Relaxed structures: Hf3Zr2TiN6

A uniaxial stress strained Hf3Zr2TiN6 along [001]. Positive strain is tensile. Indices refer to the conventional cell of the ordered crystal (C2/m). The atoms and the rest of the lattice relaxed, so that the only stress is the imposed one.

Hf3Zr2TiN6 (C2/m), relaxed in r2SCAN (VASP):
{"group": "C2/m", "cell": {"a": 10.063, "b": 4.495, "c": 6.395, "beta": 108.4}, "sites": [["Hf", "2a", 0, 0, 0], ["Hf", "4i", 0.1611, 0.5, 0.8241], ["N", "2b", 0, 0.5, 0], ["N", "2d", 0, 0.5, 0.5], ["N", "4i", 0.1629, 0, 0.3245], ["N", "4i", 0.1662, 0, 0.8395], ["Ti", "2c", 0, 0, 0.5], ["Zr", "4i", 0.1712, 0.5, 0.3405]]}

Hf3Zr2TiN6 (C2/m), +1.2% uniaxial strain along [001], relaxed in r2SCAN (VASP):
{"group": "C2/m", "cell": {"a": 10.03, "b": 4.49, "c": 6.471, "beta": 108.69}, "sites": [["Hf", "2a", 0, 0, 0], ["Hf", "4i", 0.1606, 0.5, 0.8235], ["N", "2b", 0, 0.5, 0], ["N", "2d", 0, 0.5, 0.5], ["N", "4i", 0.1633, 0, 0.3236], ["N", "4i", 0.1663, 0, 0.8404], ["Ti", "2c", 0, 0, 0.5], ["Zr", "4i", 0.172, 0.5, 0.341]]}

Hf3Zr2TiN6 (C2/m), +1.2% uniaxial strain along [001], relaxed in PBEsol (VASP):
{"group": "C2/m", "cell": {"a": 9.969, "b": 4.468, "c": 6.417, "beta": 108.7}, "sites": [["Hf", "2a", 0, 0, 0], ["Hf", "4i", 0.162, 0.5, 0.8256], ["N", "2b", 0, 0.5, 0], ["N", "2d", 0, 0.5, 0.5], ["N", "4i", 0.1631, 0, 0.3271], ["N", "4i", 0.1653, 0, 0.8367], ["Ti", "2c", 0, 0, 0.5], ["Zr", "4i", 0.1703, 0.5, 0.3393]]}

Hf3Zr2TiN6 (C2/m), +2.4% uniaxial strain along [001], relaxed in r2SCAN (VASP):
{"group": "C2/m", "cell": {"a": 10.001, "b": 4.484, "c": 6.548, "beta": 108.97}, "sites": [["Hf", "2a", 0, 0, 0], ["Hf", "4i", 0.1601, 0.5, 0.823], ["N", "2b", 0, 0.5, 0], ["N", "2d", 0, 0.5, 0.5], ["N", "4i", 0.1637, 0, 0.3227], ["N", "4i", 0.1664, 0, 0.8412], ["Ti", "2c", 0, 0, 0.5], ["Zr", "4i", 0.1729, 0.5, 0.3415]]}

Hf3Zr2TiN6 (C2/m), +2.4% uniaxial strain along [001], relaxed in PBEsol (VASP):
{"group": "C2/m", "cell": {"a": 9.937, "b": 4.462, "c": 6.493, "beta": 108.99}, "sites": [["Hf", "2a", 0, 0, 0], ["Hf", "4i", 0.1615, 0.5, 0.825], ["N", "2b", 0, 0.5, 0], ["N", "2d", 0, 0.5, 0.5], ["N", "4i", 0.1634, 0, 0.3264], ["N", "4i", 0.1655, 0, 0.8375], ["Ti", "2c", 0, 0, 0.5], ["Zr", "4i", 0.171, 0.5, 0.3398]]}

Hf3Zr2TiN6 (C2/m), +3.6% uniaxial strain along [001], relaxed in r2SCAN (VASP):
{"group": "C2/m", "cell": {"a": 9.974, "b": 4.478, "c": 6.625, "beta": 109.26}, "sites": [["Hf", "2a", 0, 0, 0], ["Hf", "4i", 0.1594, 0.5, 0.8223], ["N", "2b", 0, 0.5, 0], ["N", "2d", 0, 0.5, 0.5], ["N", "4i", 0.1641, 0, 0.3216], ["N", "4i", 0.1665, 0, 0.8423], ["Ti", "2c", 0, 0, 0.5], ["Zr", "4i", 0.174, 0.5, 0.342]]}

Hf3Zr2TiN6 (C2/m), +3.6% uniaxial strain along [001], relaxed in PBEsol (VASP):
{"group": "C2/m", "cell": {"a": 9.908, "b": 4.457, "c": 6.569, "beta": 109.28}, "sites": [["Hf", "2a", 0, 0, 0], ["Hf", "4i", 0.161, 0.5, 0.8245], ["N", "2b", 0, 0.5, 0], ["N", "2d", 0, 0.5, 0.5], ["N", "4i", 0.1637, 0, 0.3257], ["N", "4i", 0.1657, 0, 0.8383], ["Ti", "2c", 0, 0, 0.5], ["Zr", "4i", 0.1717, 0.5, 0.3402]]}

Hf3Zr2TiN6 (C2/m), +3.6% uniaxial strain along [001], other dimensions held, relaxed in r2SCAN (VASP):
{"group": "C2/m", "cell": {"a": 10.1, "b": 4.496, "c": 6.625, "beta": 109.01}, "sites": [["Hf", "2a", 0, 0, 0], ["Hf", "4i", 0.1593, 0.5, 0.8217], ["N", "2b", 0, 0.5, 0], ["N", "2d", 0, 0.5, 0.5], ["N", "4i", 0.1642, 0, 0.3212], ["N", "4i", 0.1665, 0, 0.8424], ["Ti", "2c", 0, 0, 0.5], ["Zr", "4i", 0.1735, 0.5, 0.3421]]}

Hf3Zr2TiN6 (C2/m), +3.6% uniaxial strain along [001], other dimensions held, relaxed in PBEsol (VASP):
{"group": "C2/m", "cell": {"a": 10.043, "b": 4.473, "c": 6.569, "beta": 109.01}, "sites": [["Hf", "2a", 0, 0, 0], ["Hf", "4i", 0.1606, 0.5, 0.8237], ["N", "2b", 0, 0.5, 0], ["N", "2d", 0, 0.5, 0.5], ["N", "4i", 0.1638, 0, 0.3251], ["N", "4i", 0.1659, 0, 0.8388], ["Ti", "2c", 0, 0, 0.5], ["Zr", "4i", 0.1715, 0.5, 0.3405]]}
